Relaxed structures: Ni3N

In Ni3N, every Ni atom was replaced by Mg, Fe, Co or Cd. Each began in the structure of Ni3N, and the atoms and the lattice relaxed within its symmetry.

Mg3N (P6322), relaxed in PBE (GPAW):
{"group": "P6_322", "cell": {"a": 5.426, "c": 5.145}, "sites": [["Mg", "6g", 0, 0.35, 0], ["N", "2c", "1/3", "2/3", 0.25]]}

Fe3N (P6322), spin-polarized, relaxed in PBE (GPAW) (doubtful):
{"group": "P6_322", "cell": {"a": 4.674, "c": 4.325}, "sites": [["Fe", "6g", 0, 0.325, 0], ["N", "2c", "1/3", "2/3", 0.25]]}

Co3N (P6322), spin-polarized, relaxed in PBE (GPAW) (doubtful):
{"group": "P6_322", "cell": {"a": 4.553, "c": 4.334}, "sites": [["Co", "6g", 0, 0.3255, 0], ["N", "2c", "1/3", "2/3", 0.25]]}

Cd3N (P6322), relaxed in PBE (GPAW) (doubtful):
{"group": "P6_322", "cell": {"a": 5.543, "c": 5.716}, "sites": [["Cd", "6g", 0, 0.3106, 0], ["N", "2c", "1/3", "2/3", 0.25]]}
